Cs2RuBr5Cl (I4mm)

This crystal was derived from K2RuBr6 (Fm-3m) by replacing K by Cs, then replacing 16.7% of the Br by Cl in an ordered pattern.

Structure relaxed by r2SCAN in our DFT code. Relaxed separately: the hybrid HSE06 (our DFT code) and PBEsol (our DFT code).

Computing times, on virtual CPUs of a shared AMD EPYC server
Method | k-points | One run
r2SCAN (our DFT code) | 6×6×6 | 2.7 min on 1 CPU
PBEsol (our DFT code) | 6×6×6 | 80 s on 1 CPU
HSE06 (our DFT code) | 6×6×6 | 67 s on 16 CPUs
HSE06 (VASP) | 6×6×6 | not given
HSE12s (VASP) | 3×3×3 | not given
One run is the wall time to compute the 9-atom cell from scratch, at fixed geometry with those k-points, plus any analysis of its bands, orbitals and charges, which differs between methods. HSE06 (VASP) takes its exact exchange from every second k-point along each axis.

The formation energy's elemental references include the Br2 molecule. Bulk Cs2RuBr5Cl was computed with parallel spins. At its relaxed geometry under PBEsol, the lower of two antiparallel starts ends about 20 meV per magnetic atom higher, and no other order was tried.

Property | r2SCAN | HSE06 | PBEsol
Band gap (eV) | 0.23 | 1.61 | 0.00
Formation energy (eV/atom) | −1.374 | −1.263 | −1.189
Spin moment per atom (μB) | 0.22 | 0.22 | 0.22
Volume per atom (Å³) | 34.39 | 36.07 | 31.92

The r2SCAN gap is so narrow that the bands may be crossed or inverted. PBEsol+DMFT in the program w2dynamics has no result, as its self-consistent loop didn't settle.

At 0 K, r2SCAN finds it unstable, with imaginary vibration at the zone centre (down to 58i cm⁻¹), though PBEsol finds no imaginary vibration at the zone centre.

The crystal is tetragonal (I4mm). Its primitive cell in JSON:
{"lattice_angstrom": [[0.0, 5.4392, 5.4392], [5.2306, 0.0, 5.4392], [5.2306, 5.4392, 0.0]], "species": ["Cs", "Cs", "Cl", "Br", "Br", "Br", "Br", "Br", "Ru"], "fractional": [[0.2487, 0.2513, 0.2513], [0.7487, 0.7513, 0.7513], [0.7762, 0.2238, 0.2238], [0.2343, 0.7657, 0.7657], [0.2301, 0.7699, 0.2331], [0.7669, 0.2331, 0.7699], [0.2301, 0.2331, 0.7699], [0.7669, 0.7699, 0.2331], [0.9981, 0.0019, 0.0019]]}